Relaxed structures: AgGaSe2

A uniaxial stress strained AgGaSe2 along [100]. Positive strain is tensile. The atoms and the rest of the lattice relaxed, so that the only stress is the imposed one.

AgGaSe2 (I-42d), -1.6% uniaxial strain along [100], relaxed in PBEsol (GPAW):
{"group": "I2_12_12_1", "cell": {"a": 5.831, "b": 5.96, "c": 11.23}, "sites": [["Ag", "4c", 0, 0.25, 0.6238], ["Ga", "4c", 0, 0.25, 0.1257], ["Se", "4a", 0.2281, 0, 0.25], ["Se", "4b", 0.25, 0.4756, 0]]}

AgGaSe2 (I-42d), -0.8% uniaxial strain along [100], relaxed in PBEsol (GPAW):
{"group": "I2_12_12_1", "cell": {"a": 5.878, "b": 5.942, "c": 11.189}, "sites": [["Ag", "4c", 0, 0.25, 0.6244], ["Ga", "4c", 0, 0.25, 0.1254], ["Se", "4a", 0.2273, 0, 0.25], ["Se", "4b", 0.25, 0.476, 0]]}

AgGaSe2 (I-42d), +0.8% uniaxial strain along [100], relaxed in PBEsol (GPAW):
{"group": "I2_12_12_1", "cell": {"a": 5.906, "b": 5.973, "c": 11.107}, "sites": [["Ag", "4c", 0, 0.25, 0.6243], ["Ga", "4c", 0, 0.25, 0.1254], ["Se", "4a", 0.227, 0.5, 0.25], ["Se", "4b", 0.25, 0.0243, 0]]}

AgGaSe2 (I-42d), +1.6% uniaxial strain along [100], relaxed in PBEsol (GPAW):
{"group": "I2_12_12_1", "cell": {"a": 5.888, "b": 6.02, "c": 11.066}, "sites": [["Ag", "4c", 0, 0.25, 0.6236], ["Ga", "4c", 0, 0.25, 0.1258], ["Se", "4a", 0.2276, 0.5, 0.25], ["Se", "4b", 0.25, 0.0252, 0]]}

AgGaSe2 (I-42d), +1.6% uniaxial strain along [100], other dimensions held, relaxed in PBEsol (GPAW):
{"group": "I2_12_12_1", "cell": {"a": 5.925, "b": 6.02, "c": 11.144}, "sites": [["Ag", "4c", 0, 0.25, 0.6241], ["Ga", "4c", 0, 0.25, 0.1255], ["Se", "4a", 0.2268, 0.5, 0.25], ["Se", "4b", 0.25, 0.0251, 0]]}
